Cubic CdFeNi4O8 from first principles

The starting structure is that of Fe5ZnO8 (F-43m), with the Fe on one of its sites replaced by Ni, and Zn replaced by Cd.

Method
VASP relaxed the atoms and the lattice in PBE+U, with PBE PAW potentials (O, Fe_pv, Ni_pv, Cd), a 520 eV cutoff, Gaussian smearing of 0.05 eV, U = 5.3 eV on Fe d, U = 6.2 eV on Ni d and 5×5×5 k-points along the computed cell's own vectors. r2SCAN was run once at that geometry, with no U, from the same starting spins. The spins are collinear and spin–orbit coupling is left out, so no moment has an orbital part. An atom's moment is the part within a sphere round it, so the atoms' moments needn't add up to the cell's. In a test, such moments on V to Ni lay typically 0.2 to 0.4 μB from measured ordered moments. In a test, a search of spin orders like the one below ended with antiparallel spins for three in four known antiferromagnets, and with parallel ones for seven in eight ferromagnets.

Computing times, on virtual CPUs of a shared server
Method | k-points | Work | Runs | Total CPU time
PBE+U (VASP) | 5×5×5 | 1 cell of 14 atoms, relaxed | 14 | 3 h
r2SCAN (VASP) | 5×5×5 | 1 cell of 14 atoms, fixed geometry | 1 | 15 min
A total includes any relaxation, mostly from another method's geometry, and further runs for band edges, spin states, other properties or references, whose cells and meshes can differ.

In a metal, r2SCAN tends to overstate moments. The PBE+U formation energy is against the pure elements, each relaxed by the same method but with no U on Fe or Ni. It includes the fitted corrections of Wang et al. (2021) that the Materials Project uses: −0.687 eV for each O, −2.256 eV for each Fe and −2.541 eV for each Ni. In a test on known compounds, such values lay typically 0.05 eV per atom from measured enthalpies, and over 0.18 in one case of ten. It doesn't show whether the crystal is stable against other compounds.

Results
Property | Method and value
Net spin moment of the 14-atom cell | PBE+U gives 0.00 μB, r2SCAN gives 0.00 μB
Formation energy | PBE+U gives −1.188 eV/atom
Volume | PBE+U gives 11.01 Å³ per atom

In PBE+U the state given has antiparallel spins that cancel, and no gap or one of under 0.1 eV. Its spins started with sizes of 5 μB on Fe and 1 μB on Ni. The crystal was first relaxed from a start with parallel spins, and two other patterns of signs were then tried at that geometry. The lower lay 50 meV per atom of Fe or Ni below the first state, so it was relaxed in its turn and is the one given. The first had parallel spins, with a net moment of 10.00 μB for this cell. An order that wasn't tried may lie lower. The relaxation kept the symmetry of the atoms and their starting spins. Any distortions of under 0.02 Å were then averaged out.

Structure
The crystal is cubic, F-43m (No. 216), with a = 8.511 Å. These and the sites are of the conventional cell, and the computed one has 14 atoms.

Element | Site | Position | Spin moment in PBE+U (μB) | Spin moment in r2SCAN (μB)
O | 16e | 0.1174, 0.1174, 0.1174 | 0.18 | 0.12
O | 16e | 0.1436, 0.1436, 0.6436 | 0.22 | 0.02
Fe | 4c | 1/4, 1/4, 1/4 | 4.18 | 3.90
Ni | 16e | 0.1245, 0.1245, 0.8755 | −1.53 | −1.14
Cd | 4b | 0, 0, 1/2 | 0.02 | −0.02